Relaxed structures: CaMgCu

In CaMgCu, every Cu atom was replaced by Li, Zn or Ag. Each began in the structure of CaMgCu, and the atoms and the lattice relaxed within its symmetry.

CaMgCu (I4mm), relaxed in PBEsol (our DFT code):
{"group": "I4mm", "cell": {"a": 3.382, "c": 11.371}, "sites": [["Ca", "2a", 0, 0, 0.9993], ["Cu", "2a", 0, 0, 0.3357], ["Mg", "2a", 0, 0, 0.7204]]}

CaMgCu (I4mm), relaxed in LDA (VASP):
{"group": "I4mm", "cell": {"a": 3.326, "c": 11.218}, "sites": [["Ca", "2a", 0, 0, 0.9989], ["Cu", "2a", 0, 0, 0.3361], ["Mg", "2a", 0, 0, 0.7203]]}

CaMgCu (I4mm), relaxed in TM (VASP):
{"group": "I4mm", "cell": {"a": 3.388, "c": 11.292}, "sites": [["Ca", "2a", 0, 0, 0.0023], ["Cu", "2a", 0, 0, 0.3323], ["Mg", "2a", 0, 0, 0.7207]]}

CaMgCu (I4mm), relaxed in SCAN (VASP):
{"group": "I4mm", "cell": {"a": 3.405, "c": 11.382}, "sites": [["Ca", "2a", 0, 0, 0.9998], ["Cu", "2a", 0, 0, 0.3322], ["Mg", "2a", 0, 0, 0.7233]]}

CaMgCu (I4mm), relaxed in HSE12s (our DFT code):
{"group": "I4mm", "cell": {"a": 3.531, "c": 11.31}, "sites": [["Ca", "2a", 0, 0, 0.0047], ["Cu", "2a", 0, 0, 0.3297], ["Mg", "2a", 0, 0, 0.7209]]}

CaMgCu (I4mm), relaxed in HSE06 (our DFT code):
{"group": "I4mm", "cell": {"a": 3.514, "c": 11.238}, "sites": [["Ca", "2a", 0, 0, 0.0038], ["Cu", "2a", 0, 0, 0.3305], ["Mg", "2a", 0, 0, 0.7209]]}

CaMgLi (I4mm), relaxed in PBEsol (our DFT code) (doubtful: two programs disagree under PBEsol):
{"group": "I4mm", "cell": {"a": 3.756, "c": 11.375}, "sites": [["Ca", "2a", 0, 0, 0.0176], ["Li", "2a", 0, 0, 0.3302], ["Mg", "2a", 0, 0, 0.7075]]}

CaMgLi (I4mm), relaxed in LDA (VASP):
{"group": "I4mm", "cell": {"a": 3.7, "c": 11.145}, "sites": [["Ca", "2a", 0, 0, 0.0174], ["Li", "2a", 0, 0, 0.3309], ["Mg", "2a", 0, 0, 0.7071]]}

CaMgLi (I4mm), relaxed in SCAN (VASP):
{"group": "I4mm", "cell": {"a": 3.776, "c": 11.477}, "sites": [["Ca", "2a", 0, 0, 0.0177], ["Li", "2a", 0, 0, 0.3283], ["Mg", "2a", 0, 0, 0.7092]]}

CaMgLi (I4mm), relaxed in HSE12s (our DFT code):
{"group": "I4mm", "cell": {"a": 3.813, "c": 11.627}, "sites": [["Ca", "2a", 0, 0, 0.0185], ["Li", "2a", 0, 0, 0.3265], ["Mg", "2a", 0, 0, 0.7103]]}

CaMgLi (I4mm), relaxed in HSE06 (our DFT code):
{"group": "I4mm", "cell": {"a": 3.809, "c": 11.549}, "sites": [["Ca", "2a", 0, 0, 0.0184], ["Li", "2a", 0, 0, 0.3268], ["Mg", "2a", 0, 0, 0.71]]}

CaMgZn (I4mm), relaxed in PBEsol (our DFT code):
{"group": "I4mm", "cell": {"a": 3.486, "c": 11.55}, "sites": [["Ca", "2a", 0, 0, 0.0032], ["Mg", "2a", 0, 0, 0.7145], ["Zn", "2a", 0, 0, 0.3376]]}

CaMgZn (I4mm), relaxed in LDA (VASP):
{"group": "I4mm", "cell": {"a": 3.427, "c": 11.386}, "sites": [["Ca", "2a", 0, 0, 0.0027], ["Mg", "2a", 0, 0, 0.7147], ["Zn", "2a", 0, 0, 0.3379]]}

CaMgZn (I4mm), relaxed in SCAN (VASP):
{"group": "I4mm", "cell": {"a": 3.51, "c": 11.591}, "sites": [["Ca", "2a", 0, 0, 0.0037], ["Mg", "2a", 0, 0, 0.7172], ["Zn", "2a", 0, 0, 0.3345]]}

CaMgZn (I4mm), relaxed in HSE12s (our DFT code) (doubtful: it relaxed to a cell whose proportions differ from the given one's by over 8%):
{"group": "I4mm", "cell": {"a": 3.455, "c": 12.515}, "sites": [["Ca", "2a", 0, 0, 0.0047], ["Mg", "2a", 0, 0, 0.7101], ["Zn", "2a", 0, 0, 0.3405]]}

CaMgZn (I4mm), relaxed in HSE06 (our DFT code) (doubtful: it relaxed to a cell whose proportions differ from the given one's by over 8%):
{"group": "I4mm", "cell": {"a": 3.44, "c": 12.472}, "sites": [["Ca", "2a", 0, 0, 0.004], ["Mg", "2a", 0, 0, 0.7105], ["Zn", "2a", 0, 0, 0.3408]]}

CaMgAg (I4mm), relaxed in PBEsol (our DFT code) (doubtful: two programs disagree under PBEsol):
{"group": "I4mm", "cell": {"a": 3.551, "c": 11.263}, "sites": [["Ag", "2a", 0, 0, 0.3335], ["Ca", "2a", 0, 0, 0.0062], ["Mg", "2a", 0, 0, 0.7157]]}

CaMgAg (I4mm), relaxed in LDA (VASP):
{"group": "I4mm", "cell": {"a": 3.486, "c": 11.121}, "sites": [["Ag", "2a", 0, 0, 0.334], ["Ca", "2a", 0, 0, 0.0057], ["Mg", "2a", 0, 0, 0.7156]]}

CaMgAg (I4mm), relaxed in TM (VASP):
{"group": "I4mm", "cell": {"a": 3.559, "c": 11.274}, "sites": [["Ag", "2a", 0, 0, 0.3323], ["Ca", "2a", 0, 0, 0.0081], ["Mg", "2a", 0, 0, 0.7149]]}

CaMgAg (I4mm), relaxed in SCAN (VASP):
{"group": "I4mm", "cell": {"a": 3.57, "c": 11.261}, "sites": [["Ag", "2a", 0, 0, 0.3301], ["Ca", "2a", 0, 0, 0.006], ["Mg", "2a", 0, 0, 0.7193]]}

CaMgAg (I4mm), relaxed in HSE12s (our DFT code):
{"group": "I4mm", "cell": {"a": 3.661, "c": 11.351}, "sites": [["Ag", "2a", 0, 0, 0.3299], ["Ca", "2a", 0, 0, 0.009], ["Mg", "2a", 0, 0, 0.7164]]}

CaMgAg (I4mm), relaxed in HSE06 (our DFT code):
{"group": "I4mm", "cell": {"a": 3.665, "c": 11.166}, "sites": [["Ag", "2a", 0, 0, 0.3302], ["Ca", "2a", 0, 0, 0.0091], ["Mg", "2a", 0, 0, 0.716]]}

CaMgZn (I4mm), held on the lattice of CaMgCu, relaxed in r2SCAN (our DFT code):
{"group": "I4mm", "cell": {"a": 3.414, "c": 11.453}, "sites": [["Ca", "2a", 0, 0, 0.0042], ["Mg", "2a", 0, 0, 0.7151], ["Zn", "2a", 0, 0, 0.3361]]}

CaMgZn (I4mm), held on the lattice of CaMgCu, relaxed in PBEsol (our DFT code):
{"group": "I4mm", "cell": {"a": 3.382, "c": 11.371}, "sites": [["Ca", "2a", 0, 0, 0.0042], ["Mg", "2a", 0, 0, 0.7135], ["Zn", "2a", 0, 0, 0.3376]]}

CaMgZn (I4mm), held on the lattice of CaMgCu, relaxed in LDA (VASP):
{"group": "I4mm", "cell": {"a": 3.325, "c": 11.218}, "sites": [["Ca", "2a", 0, 0, 0.0039], ["Mg", "2a", 0, 0, 0.7136], ["Zn", "2a", 0, 0, 0.3378]]}

CaMgZn (I4mm), held on the lattice of CaMgCu, relaxed in SCAN (VASP):
{"group": "I4mm", "cell": {"a": 3.407, "c": 11.374}, "sites": [["Ca", "2a", 0, 0, 0.0044], ["Mg", "2a", 0, 0, 0.7161], ["Zn", "2a", 0, 0, 0.3348]]}

CaMgZn (I4mm), held on the lattice of CaMgCu, relaxed in HSE12s (our DFT code):
{"group": "I4mm", "cell": {"a": 3.531, "c": 11.318}, "sites": [["Ca", "2a", 0, 0, 0.0078], ["Mg", "2a", 0, 0, 0.7117], ["Zn", "2a", 0, 0, 0.3357]]}

CaMgZn (I4mm), held on the lattice of CaMgCu, relaxed in HSE06 (our DFT code):
{"group": "I4mm", "cell": {"a": 3.514, "c": 11.245}, "sites": [["Ca", "2a", 0, 0, 0.0075], ["Mg", "2a", 0, 0, 0.7118], ["Zn", "2a", 0, 0, 0.336]]}
